Orthorhombic ZrWN2 from first principles

ZrWN2 was built from VWN2 (Imm2; itself made from WN by substitution) by replacing V by Zr.

Structure relaxed by PBE in the program Quantum ESPRESSO. Relaxed separately: the machine-learned potential PET-OMat-S and AM05 (VASP).

Computing times, on virtual CPUs of a shared server
Method | k-points | One run
PBE (Quantum ESPRESSO) | 15×15×15 | 95 s on 8 CPUs
AM05 (VASP) | 15×15×15 | not given
LAK (VASP) | 15×15×15 | not given
PET-OMat-S | n/a | under 1 s on 1 CPU
One run is the wall time to compute the 4-atom cell from scratch, at fixed geometry with those k-points, plus any analysis of its bands, orbitals and charges, which differs between methods.

The density of states is a broadened average over interpolated bands, and can be 20% or more from the value at the Fermi level itself. The orbitals' densities at the program's own Fermi level add up to more than the PBE density of states. Two such values in three are over 10% too low, and some by half.

data_ZrWN2
_symmetry_space_group_name_H-M 'Imm2'
_symmetry_Int_Tables_number 44
_cell_length_a 2.95
_cell_length_b 5.841
_cell_length_c 5.217
_cell_angle_alpha 90
_cell_angle_beta 90
_cell_angle_gamma 90
loop_
_atom_site_label
_atom_site_fract_x
_atom_site_fract_y
_atom_site_fract_z
N1 0 0.239 0.3361
Zr1 0 0 0.0024
W1 0.5 0 0.4921

Formation energy (eV/atom): PBE gives −0.951, PET-OMat-S gives −0.984
Volume per atom (Å³): PBE gives 11.24, PET-OMat-S gives 11.22, AM05 gives 10.90
Bulk modulus (GPa): PET-OMat-S gives 291
Density of states at E_F (states/eV per atom): PBE gives 0.04, AM05 gives 0.05

It has no band gap in PBE, and the states at the Fermi level are mainly W d and Zr d.

At 0 K, PET-OMat-S finds no imaginary vibration in a supercell of 32 atoms.